Orthorhombic Y3CuPd3Ga4 from first principles

Y3CuPd3Ga4 was modelled from Y3Pd4Ga4 (Immm) by replacing 25% of the Pd by Cu in an ordered pattern.

Method
r2SCAN: meta-GGA DFT (VASP), gave the structure
PBEsol: plane-wave DFT (GPAW), relaxed for itself
PET-MAD-S 1.6: machine-learned potential, relaxed for itself

Computing times, on virtual CPUs of a shared Intel Xeon server
Method | k-points | One run
r2SCAN (VASP) | 7×7×7 | not given
r2SCAN (GPAW) | 7×7×7 | 18 min on 8 CPUs
PBEsol (GPAW) | 7×7×7 | 5.7 min on 8 CPUs
PET-MAD-S 1.6 | n/a | under 1 s on 1 CPU
One run is the wall time to compute the 11-atom cell from scratch, at fixed geometry with those k-points, plus any analysis of its bands, orbitals and charges, which differs between methods.

The density of states is a broadened average over interpolated bands, and can be 20% or more from the value at the Fermi level itself.

Structure
{"space_group": "Imm2 (No. 44)", "abc_angstrom": [4.231, 14.139, 6.894], "angles": [90, 90, 90], "sites": [["Ga", "4d", 0, 0.3341, 0.695], ["Ga", "4d", 0, 0.3291, 0.3036], ["Y", "2a", 0, 0, 0.0015], ["Y", "4d", 0, 0.1296, 0.4989], ["Cu", "2b", 0.5, 0, 0.3136], ["Pd", "2b", 0, 0.5, 0.1923], ["Pd", "4d", 0, 0.2128, 0.9987]]}

Properties
Property | r2SCAN | PBEsol | PET-MAD-S 1.6
Formation energy (eV/atom) | −0.784 | −0.771 | −0.801
Volume per atom (Å³) | 18.75 | 18.33 | 18.63
Bulk modulus (GPa) | n/a | n/a | 98
Density of states within 0.4 eV of E_F (states/eV per atom) | 0.59 | 0.62 | n/a

It has no band gap in r2SCAN.

Stability
At 0 K, PET-MAD-S 1.6 finds no imaginary vibration in a supercell of 44 atoms. Its r2SCAN energy of mixing from Y3Pd4Ga4 and Y3Cu4Ga4 in the Immm structure is +7 meV/atom.